Computed properties of Co9Ag7 (P3m1)

The starting structure is that of Co (P6_3/mmc), with 7/16 of the Co replaced by Ag in one ordered arrangement.

How was it computed?
The geometry is from PBEsol (our DFT code, 420 eV cutoff) under symmetry constraints. Single-point runs followed with SCAN+rVV10 (VASP). Values from the machine-learned potential PET-OMat-S follow a separate relaxation.

Computing times, on virtual CPUs of a shared AMD EPYC server
Method | k-points | One run
PBEsol (our DFT code) | 13×13×1 | 2.9 min on 1 CPU
SCAN+rVV10 (VASP) | 13×13×1 | not given
r2SCAN (VASP) | 13×13×1 | not given
HSE06 (our DFT code) | 12×12×1 | 4 min on 16 CPUs
PET-OMat-S | n/a | under 1 s on 1 CPU
PBEsol+DMFT (w2dynamics) | 14×14×1 | not given
One run is the wall time to compute the 16-atom cell from scratch, at fixed geometry with those k-points, plus any analysis of its bands, orbitals and charges, which differs between methods. DMFT's k-points and times are for primitive cells, which can have fewer atoms, and one run covers its bands and all the iterations of its loop.

SCAN+rVV10 is the meta-GGA SCAN with nonlocal correlation for dispersion forces. The density of states is a broadened average over interpolated bands, and can be 20% or more from the value at the Fermi level itself. Bulk Co9Ag7 was computed with parallel spins. At its relaxed geometry under PBEsol, the lower of two antiparallel starts ends within 15 meV per magnetic atom, so the true order is left open.

Where are the atoms?
The crystal is trigonal (P3m1). Its primitive cell in extended XYZ format, in Å:
16
Lattice="2.6646 0 0 -1.3323 2.3077 0 0 0 34.6441" pbc="T T T"
Co 1.332 0.769 0.41
Co 0 0 7.386
Co 0 0 16.861
Co 1.332 0.769 18.661
Co 1.332 0.769 23.179
Co 0 0 25.021
Co 1.332 0.769 26.864
Co 1.332 0.769 31.37
Co 0 0 33.213
Ag 0 0 2.66
Ag 1.332 0.769 5.154
Ag 1.332 0.769 9.62
Ag 0 0 12.11
Ag 1.332 0.769 14.601
Ag 0 0 20.925
Ag 0 0 29.118

What is known of its stability?
At 0 K, PBEsol finds no imaginary vibration at the zone centre. In PBEsol it is unstable against its elements.

What does the calculation predict?
Property | Method and value
Formation energy (eV/atom) | PBEsol gives 0.292, PET-OMat-S gives 0.274
Bulk modulus (GPa) | PET-OMat-S gives 127
Density of states within 0.4 eV of E_F (states/eV per atom) | PBEsol gives 0.85, SCAN+rVV10 gives 0.66

The hybrid HSE06 in our DFT code disagrees on the density of states within 0.4 eV of E_F, giving 0.31 states/eV per atom.